Relaxed structures: Pb5SiC2

Biaxial strain was applied to Pb5SiC2 in the (0001) plane. Positive strain is tensile. Indices refer to the conventional cell of the ordered crystal (P3m1). The atoms and the rest of the lattice relaxed, so that the only stress is the imposed one.

Pb5SiC2 (P3m1), unstable to distortion according to a learned potential, relaxed in PBEsol:
{"group": "P3m1", "cell": {"a": 3.328, "c": 18.877}, "sites": [["C", "1c", "2/3", "1/3", 0.6921], ["C", "1c", "2/3", "1/3", 0.7682], ["Pb", "1a", 0, 0, 0.0187], ["Pb", "1a", 0, 0, 0.5064], ["Pb", "1a", 0, 0, 0.8409], ["Pb", "1b", "1/3", "2/3", 0.1737], ["Pb", "1b", "1/3", "2/3", 0.3466], ["Si", "1a", 0, 0, 0.6533]]}

Pb5SiC2 (P3m1), -1.5% biaxial strain in the (0001) plane, relaxed in PBEsol:
{"group": "P3m1", "cell": {"a": 3.277, "c": 19.163}, "sites": [["C", "1c", "2/3", "1/3", 0.6922], ["C", "1c", "2/3", "1/3", 0.7666], ["Pb", "1a", 0, 0, 0.0202], ["Pb", "1a", 0, 0, 0.5081], ["Pb", "1a", 0, 0, 0.841], ["Pb", "1b", "1/3", "2/3", 0.1746], ["Pb", "1b", "1/3", "2/3", 0.3445], ["Si", "1a", 0, 0, 0.6529]]}

Pb5SiC2 (P3m1), -0.75% biaxial strain in the (0001) plane, relaxed in PBEsol:
{"group": "P3m1", "cell": {"a": 3.302, "c": 19.016}, "sites": [["C", "1c", "2/3", "1/3", 0.6921], ["C", "1c", "2/3", "1/3", 0.7673], ["Pb", "1a", 0, 0, 0.0196], ["Pb", "1a", 0, 0, 0.5071], ["Pb", "1a", 0, 0, 0.8409], ["Pb", "1b", "1/3", "2/3", 0.1743], ["Pb", "1b", "1/3", "2/3", 0.3457], ["Si", "1a", 0, 0, 0.6529]]}

Pb5SiC2 (P3m1), +0.75% biaxial strain in the (0001) plane, relaxed in PBEsol:
{"group": "P3m1", "cell": {"a": 3.352, "c": 18.801}, "sites": [["C", "1c", "2/3", "1/3", 0.6922], ["C", "1c", "2/3", "1/3", 0.7688], ["Pb", "1a", 0, 0, 0.0185], ["Pb", "1a", 0, 0, 0.5059], ["Pb", "1a", 0, 0, 0.8409], ["Pb", "1b", "1/3", "2/3", 0.1733], ["Pb", "1b", "1/3", "2/3", 0.347], ["Si", "1a", 0, 0, 0.6534]]}

Pb5SiC2 (P3m1), +1.5% biaxial strain in the (0001) plane, relaxed in PBEsol:
{"group": "P3m1", "cell": {"a": 3.377, "c": 18.755}, "sites": [["C", "1c", "2/3", "1/3", 0.6924], ["C", "1c", "2/3", "1/3", 0.7692], ["Pb", "1a", 0, 0, 0.0185], ["Pb", "1a", 0, 0, 0.5055], ["Pb", "1a", 0, 0, 0.8408], ["Pb", "1b", "1/3", "2/3", 0.1729], ["Pb", "1b", "1/3", "2/3", 0.3472], ["Si", "1a", 0, 0, 0.6534]]}

Pb5SiC2 (P3m1), +1.5% biaxial strain in the (0001) plane, other dimensions held, relaxed in PBEsol:
{"group": "P3m1", "cell": {"a": 3.377, "c": 18.884}, "sites": [["C", "1c", "2/3", "1/3", 0.6924], ["C", "1c", "2/3", "1/3", 0.7686], ["Pb", "1a", 0, 0, 0.0188], ["Pb", "1a", 0, 0, 0.5061], ["Pb", "1a", 0, 0, 0.8402], ["Pb", "1b", "1/3", "2/3", 0.173], ["Pb", "1b", "1/3", "2/3", 0.3474], ["Si", "1a", 0, 0, 0.6535]]}
